Relaxed structures: CdZn6O7

One point defect at a time was put into CdZn6O7: O vacancy (site 2 of 4); O vacancy (site 3 of 4); O vacancy (site 4 of 4). The perfect cell has 28 atoms. Its lattice was held, and the atoms relaxed.

CdZn6O7 (Imm2), relaxed in HSE06:
{"group": "Imm2", "cell": {"a": 3.27, "b": 23.078, "c": 4.624}, "sites": [["Cd", "2b", 0, 0.5, 0.993], ["O", "2a", 0, 0, 0.8039], ["O", "4d", 0, 0.1452, 0.7441], ["O", "4d", 0, 0.284, 0.7438], ["O", "4d", 0, 0.4206, 0.7402], ["Zn", "4d", 0, 0.076, 0.9997], ["Zn", "4d", 0, 0.2147, 0.9988], ["Zn", "4d", 0, 0.353, 0.9998]]}

CdZn6O7 (Imm2), relaxed in r2SCAN+D3(BJ):
{"group": "Imm2", "cell": {"a": 3.248, "b": 22.965, "c": 4.585}, "sites": [["Cd", "2a", 0, 0, 0.0097], ["O", "2b", 0, 0.5, 0.192], ["O", "4d", 0, 0.0801, 0.2604], ["O", "4d", 0, 0.2163, 0.2563], ["O", "4d", 0, 0.3546, 0.2561], ["Zn", "4d", 0, 0.1474, 0.9996], ["Zn", "4d", 0, 0.2853, 0.0005], ["Zn", "4d", 0, 0.4237, 0.0012]]}

A neutral O vacancy (site 2 of 4) in CdZn6O7 (Imm2), 28-atom cell, relaxed in HSE06:
27
Lattice="3.2698 0 4.6239 3.2698 0 -4.6239 1.6349 11.5389 -2.3119" pbc="T T T"
Zn 3.275 3.405 -4.627
Zn 3.279 9.771 -4.634
O 4.906 3.352 -3.484
O 4.906 6.554 -3.505
O 4.903 9.709 -3.5
Zn 4.906 1.745 -2.309
Zn 4.904 4.961 -2.311
Zn 4.904 8.143 -2.305
O 3.27 1.854 -1.194
O 3.257 5.03 -1.185
O 6.551 5.019 -1.182
O 3.251 8.147 -1.19
O 6.558 8.155 -1.189
O 3.266 11.52 -0.9
Cd 3.27 0.015 -0.029
Zn 3.263 3.425 -0.002
Zn 6.491 6.586 0.044
Zn 3.26 9.752 -0.007
Zn 3.33 6.586 0.053
O 4.904 3.432 1.147
O 4.906 9.623 1.112
O 4.907 0.013 1.417
Zn 4.903 5.132 2.229
Zn 4.905 7.967 2.218
Zn 4.903 1.797 2.31
Cd 4.903 11.484 2.269
O 3.269 1.819 3.442

A neutral O vacancy (site 2 of 4) in CdZn6O7 (Imm2), 28-atom cell, relaxed in PBEsol:
27
Lattice="3.2525 0 4.6025 3.2525 0 -4.6025 1.6263 11.4888 -2.3013" pbc="T T T"
Zn 3.259 3.399 -4.606
O 4.88 3.341 -3.465
O 4.881 6.523 -3.489
O 4.876 9.656 -3.484
Zn 4.88 1.735 -2.304
Zn 4.878 4.94 -2.292
Zn 4.877 8.101 -2.285
O 3.252 1.865 -1.192
O 3.235 5.027 -1.179
O 6.521 5.01 -1.174
O 3.225 8.092 -1.186
O 6.531 8.106 -1.185
O 3.247 11.462 -0.887
Cd 3.253 0.021 -0.041
Zn 3.244 3.428 -0.002
Zn 3.238 9.696 -0.016
Zn 6.517 9.724 -0.021
Zn 3.344 6.559 0.086
Zn 6.431 6.559 0.072
O 4.877 3.447 1.147
O 4.88 9.542 1.1
O 4.883 0.018 1.421
Zn 4.878 5.159 2.204
Zn 4.879 7.878 2.187
Cd 4.877 11.414 2.241
Zn 4.875 1.805 2.291
O 3.252 1.816 3.428

A neutral O vacancy (site 2 of 4) in CdZn6O7 (Imm2), 28-atom cell, relaxed in r2SCAN:
27
Lattice="3.258 0 4.6024 3.258 0 -4.6024 1.629 11.5155 -2.3012" pbc="T T T"
Zn 3.264 3.408 -4.607
O 4.888 3.35 -3.466
O 4.889 6.537 -3.489
O 4.884 9.676 -3.484
Zn 4.888 1.743 -2.304
Zn 4.886 4.95 -2.294
Zn 4.885 8.118 -2.287
O 3.258 1.872 -1.192
O 3.241 5.037 -1.179
O 6.532 5.021 -1.175
O 3.23 8.111 -1.187
O 6.542 8.124 -1.185
O 3.253 11.49 -0.879
Cd 3.258 0.02 -0.04
Zn 3.25 3.436 -0.004
Zn 3.243 9.717 -0.015
Zn 6.528 9.743 -0.021
Zn 3.346 6.573 0.083
Zn 6.446 6.573 0.068
O 4.885 3.453 1.146
O 4.888 9.565 1.1
O 4.891 0.018 1.429
Zn 4.886 5.168 2.204
Zn 4.887 7.898 2.186
Cd 4.885 11.443 2.243
Zn 4.884 1.813 2.291
O 3.257 1.824 3.428

A neutral O vacancy (site 2 of 4) in CdZn6O7 (Imm2), 28-atom cell, relaxed in r2SCAN+D3(BJ):
27
Lattice="3.248 0 4.5854 3.248 0 -4.5854 1.624 11.4825 -2.2927" pbc="T T T"
Zn 3.255 3.4 -4.59
O 4.873 3.34 -3.453
O 4.874 6.518 -3.48
O 4.869 9.647 -3.47
Zn 4.874 1.737 -2.297
Zn 4.871 4.937 -2.284
Zn 4.87 8.092 -2.277
O 3.248 1.869 -1.188
O 3.229 5.028 -1.175
O 6.513 5.011 -1.17
O 3.218 8.083 -1.182
O 6.524 8.097 -1.181
O 3.243 11.455 -0.875
Cd 3.248 0.022 -0.043
Zn 3.239 3.431 -0.004
Zn 3.233 9.685 -0.018
Zn 6.509 9.713 -0.024
Zn 3.348 6.555 0.093
Zn 6.413 6.555 0.079
O 4.87 3.45 1.142
O 4.874 9.531 1.096
O 4.876 0.019 1.425
Zn 4.871 5.164 2.193
Zn 4.872 7.865 2.175
Cd 4.87 11.406 2.23
Zn 4.869 1.811 2.28
O 3.248 1.818 3.417

A neutral O vacancy (site 3 of 4) in CdZn6O7 (Imm2), 28-atom cell, relaxed in HSE06:
27
Lattice="3.2698 0 4.6239 3.2698 0 -4.6239 1.6349 11.5389 -2.3119" pbc="T T T"
Zn 3.269 6.553 -4.621
O 4.905 3.285 -3.459
O 4.905 6.513 -3.477
O 4.905 9.687 -3.524
Zn 1.62 1.698 -2.278
Zn 4.933 1.693 -2.264
Zn 4.9 4.919 -2.296
Zn 1.639 4.955 -2.301
Zn 4.904 8.134 -2.313
Cd 4.904 11.501 -2.335
O 3.27 1.82 -1.195
O 3.27 4.971 -1.156
O 3.27 8.198 -1.178
O 6.539 8.167 -1.172
O 6.54 4.882 -1.14
Zn 6.539 3.25 -0.006
Zn 3.268 3.372 0.017
Zn 3.27 6.598 0.004
Zn 3.267 9.826 -0.018
Zn 6.542 9.809 -0.018
O 4.904 9.829 1.121
O 4.904 3.304 1.168
O 4.904 6.566 1.155
O 1.575 0.025 1.339
O 4.962 0.018 1.343
Zn 4.905 8.237 2.296
Cd 3.269 0.352 4.392

A neutral O vacancy (site 3 of 4) in CdZn6O7 (Imm2), 28-atom cell, relaxed in PBEsol:
27
Lattice="3.2525 0 4.6025 3.2525 0 -4.6025 1.6263 11.4888 -2.3013" pbc="T T T"
O 4.879 6.476 -3.463
O 4.879 9.635 -3.517
O 4.876 3.257 -3.443
Zn 1.63 4.93 -2.293
Zn 4.872 4.886 -2.288
Zn 4.878 8.091 -2.305
Cd 4.879 11.45 -2.333
Zn 4.942 1.689 -2.225
O 3.253 1.82 -1.196
O 6.505 8.128 -1.165
O 3.253 8.168 -1.173
O 6.505 4.844 -1.132
O 3.252 4.952 -1.15
Zn 6.503 3.2 -0.02
Zn 3.251 3.359 0.021
Zn 6.503 6.513 -0.001
Zn 3.253 6.573 0.002
Zn 3.253 9.792 -0.025
Zn 6.504 9.77 -0.026
O 4.879 9.808 1.122
O 4.879 3.281 1.164
O 4.878 6.542 1.153
O 1.559 0.038 1.336
O 4.944 0.027 1.341
Zn 4.878 8.211 2.281
Zn 4.829 1.694 2.362
Cd 3.253 0.386 4.362

A neutral O vacancy (site 3 of 4) in CdZn6O7 (Imm2), 28-atom cell, relaxed in r2SCAN:
27
Lattice="3.258 0 4.6024 3.258 0 -4.6024 1.629 11.5155 -2.3012" pbc="T T T"
O 4.887 6.49 -3.464
O 4.887 9.651 -3.518
O 4.883 3.269 -3.444
Zn 1.633 4.944 -2.294
Zn 4.88 4.9 -2.289
Zn 4.886 8.106 -2.306
Cd 4.886 11.473 -2.334
Zn 4.945 1.698 -2.227
O 3.259 1.828 -1.194
O 3.257 4.965 -1.15
O 6.515 8.146 -1.167
O 3.259 8.184 -1.174
O 6.515 4.86 -1.134
Zn 6.514 3.214 -0.022
Zn 3.256 3.372 0.021
Zn 6.514 6.529 -0.001
Zn 3.258 6.588 0.002
Zn 3.258 9.809 -0.025
Zn 6.515 9.788 -0.026
O 4.887 9.823 1.122
O 4.889 3.293 1.163
O 4.886 6.557 1.151
O 1.565 0.037 1.346
O 4.949 0.026 1.35
Zn 4.886 8.227 2.282
Zn 4.844 1.703 2.359
Cd 3.258 0.384 4.366

A neutral O vacancy (site 3 of 4) in CdZn6O7 (Imm2), 28-atom cell, relaxed in r2SCAN+D3(BJ):
27
Lattice="3.248 0 4.5854 3.248 0 -4.5854 1.624 11.4825 -2.2927" pbc="T T T"
O 4.872 6.469 -3.453
O 4.873 9.623 -3.505
O 4.866 3.256 -3.434
Zn 1.629 4.928 -2.288
Zn 4.864 4.882 -2.283
Zn 4.871 8.081 -2.298
Cd 4.872 11.441 -2.329
Zn 4.943 1.696 -2.209
O 3.249 1.824 -1.192
O 6.495 8.121 -1.161
O 3.25 8.163 -1.169
O 6.495 4.84 -1.131
O 3.247 4.952 -1.147
Zn 6.494 3.191 -0.031
Zn 3.246 3.363 0.022
Zn 6.494 6.505 -0.004
Zn 3.248 6.571 0.002
Zn 3.25 9.784 -0.026
Zn 6.494 9.761 -0.028
O 4.872 6.54 1.147
O 4.872 9.802 1.122
O 4.876 3.281 1.157
O 1.56 0.041 1.343
O 4.934 0.03 1.347
Zn 4.872 8.205 2.273
Zn 4.817 1.702 2.359
Cd 3.248 0.387 4.353

A neutral O vacancy (site 4 of 4) in CdZn6O7 (Imm2), 28-atom cell, relaxed in HSE06:
27
Lattice="3.2698 0 4.6239 3.2698 0 -4.6239 1.6349 11.5389 -2.3119" pbc="T T T"
O 4.905 3.331 -3.512
O 4.906 6.573 -3.51
O 4.92 9.787 -3.528
Zn 4.905 1.756 -2.298
Zn 4.906 4.961 -2.343
Zn 4.912 8.193 -2.343
O 3.285 1.752 -1.216
O 3.272 4.966 -1.198
O 6.538 4.969 -1.195
O 3.27 8.208 -1.2
O 6.539 8.208 -1.193
Zn 3.277 3.346 -0.031
Zn 6.532 3.349 -0.03
Zn 3.271 6.578 -0.031
Zn 6.538 6.588 -0.03
Zn 3.27 9.783 0.014
Zn 6.539 9.827 -0.012
Cd 0.249 0 0.201
Cd 3.021 0 0.201
O 4.904 3.331 1.119
O 4.903 6.57 1.117
O 4.889 9.786 1.096
O 4.905 0 1.3
Zn 4.904 1.712 2.3
Zn 4.903 4.951 2.282
Zn 4.897 8.19 2.281
O 3.254 1.753 3.408

A neutral O vacancy (site 4 of 4) in CdZn6O7 (Imm2), 28-atom cell, relaxed in PBEsol:
27
Lattice="3.2525 0 4.6025 3.2525 0 -4.6025 1.6263 11.4888 -2.3013" pbc="T T T"
O 4.879 3.296 -3.499
O 4.882 6.541 -3.494
O 4.9 9.759 -3.509
Zn 4.879 1.694 -2.315
Zn 4.881 4.925 -2.34
Zn 4.89 8.161 -2.338
O 3.274 1.729 -1.207
O 3.255 4.947 -1.192
O 6.502 4.941 -1.189
O 3.253 8.193 -1.198
O 6.504 8.175 -1.183
Zn 3.264 3.328 -0.037
Zn 6.493 3.324 -0.035
Zn 3.254 6.564 -0.038
Zn 6.503 6.556 -0.031
Zn 3.253 9.795 -0.014
Zn 6.505 9.782 -0.004
Cd 0.261 0 0.227
Cd 2.993 0 0.224
O 4.878 3.314 1.119
O 4.876 6.548 1.112
O 4.857 9.762 1.095
O 4.879 0 1.303
Zn 4.878 1.707 2.298
Zn 4.877 4.932 2.27
Zn 4.867 8.165 2.267
O 3.231 1.727 3.396

A neutral O vacancy (site 4 of 4) in CdZn6O7 (Imm2), 28-atom cell, relaxed in r2SCAN:
27
Lattice="3.258 0 4.6024 3.258 0 -4.6024 1.629 11.5155 -2.3012" pbc="T T T"
O 4.888 3.311 -3.499
O 4.89 6.556 -3.495
O 4.908 9.772 -3.51
Zn 4.887 1.715 -2.309
Zn 4.889 4.94 -2.339
Zn 4.898 8.175 -2.337
O 3.279 1.743 -1.209
O 3.261 4.96 -1.194
O 6.513 4.956 -1.19
O 3.259 8.204 -1.198
O 6.515 8.191 -1.184
Zn 3.269 3.34 -0.036
Zn 6.505 3.338 -0.034
Zn 3.26 6.575 -0.038
Zn 6.514 6.572 -0.031
Zn 3.258 9.801 -0.007
Zn 6.515 9.802 -0.006
Cd 0.261 0 0.224
Cd 2.999 0 0.222
O 4.886 3.324 1.117
O 4.884 6.56 1.111
O 4.866 9.774 1.093
O 4.887 0 1.31
Zn 4.886 1.714 2.295
Zn 4.885 4.944 2.27
Zn 4.876 8.178 2.267
O 3.237 1.741 3.394

A neutral O vacancy (site 4 of 4) in CdZn6O7 (Imm2), 28-atom cell, relaxed in r2SCAN+D3(BJ):
27
Lattice="3.248 0 4.5854 3.248 0 -4.5854 1.624 11.4825 -2.2927" pbc="T T T"
O 4.873 3.29 -3.485
O 4.875 6.535 -3.481
O 4.895 9.751 -3.496
Zn 4.872 1.681 -2.311
Zn 4.874 4.918 -2.332
Zn 4.883 8.153 -2.33
O 3.271 1.732 -1.203
O 3.251 4.947 -1.188
O 6.493 4.938 -1.185
O 3.249 8.193 -1.192
O 6.495 8.168 -1.178
Zn 3.259 3.329 -0.037
Zn 6.484 3.323 -0.035
Zn 3.25 6.564 -0.04
Zn 6.494 6.551 -0.03
Zn 3.248 9.801 -0.018
Zn 6.495 9.773 -0.004
Cd 0.262 0 0.228
Cd 2.989 0 0.225
O 4.871 3.314 1.115
O 4.869 6.544 1.108
O 4.848 9.755 1.09
O 4.873 0 1.306
Zn 4.871 1.71 2.289
Zn 4.87 4.931 2.262
Zn 4.86 8.159 2.258
O 3.224 1.727 3.383
